Trigonal MoCu2Au2 from first principles

MoCu2Au2 was modelled from MoPd2Au2 (P-3m1) by replacing Pd by Cu.

Our DFT code relaxed the cell in r2SCAN, with our DFT code's soft PAW datasets, plane waves to 500 eV, Gaussian smearing of 0.1 eV. A copy was also relaxed with PBEsol (our DFT code) and the machine-learned potential SevenNet-l3i5.

Computing times, on virtual CPUs of a shared AMD EPYC server
Method | k-points | One run
r2SCAN (our DFT code) | 14×14×3 | 36 s on 1 CPU
PBEsol (our DFT code) | 14×14×3 | 19 s on 1 CPU
LAK (VASP) | 14×14×3 | not given
OFR2 (VASP) | 14×14×3 | not given
HSE06 (our DFT code) | 11×11×3 | 42 s on 4 CPUs
SevenNet-l3i5 | n/a | under 1 s on 1 CPU
One run is the wall time to compute the 5-atom cell from scratch, at fixed geometry with those k-points, plus any analysis of its bands, orbitals and charges, which differs between methods.

The density of states is a broadened average over interpolated bands, and can be 20% or more from the value at the Fermi level itself.

Property | Method and value
Formation energy (eV/atom) | r2SCAN gives 0.178, PBEsol gives 0.164, SevenNet-l3i5 gives 0.202
Volume per atom (Å³) | r2SCAN gives 15.11, PBEsol gives 14.73, SevenNet-l3i5 gives 15.27
Bulk modulus (GPa) | PBEsol gives 182, SevenNet-l3i5 gives 170
Density of states at E_F (states/eV per atom) | r2SCAN gives 0.50, PBEsol gives 0.53
Highest phonon at Γ (cm⁻¹) | r2SCAN gives 238, PBEsol gives 244, SevenNet-l3i5 gives 232

It has no band gap in r2SCAN. It has none in HSE06 either.

At 0 K, r2SCAN finds no imaginary vibration at the zone centre. In r2SCAN it is unstable against its elements.

Trigonal, P-3m1 (No. 164), with a = 2.761 Å, c = 11.438 Å
Mo 1a (0, 0, 0)
Cu 2d (1/3, 2/3, 0.1893)
Au 2d (2/3, 1/3, 0.3823)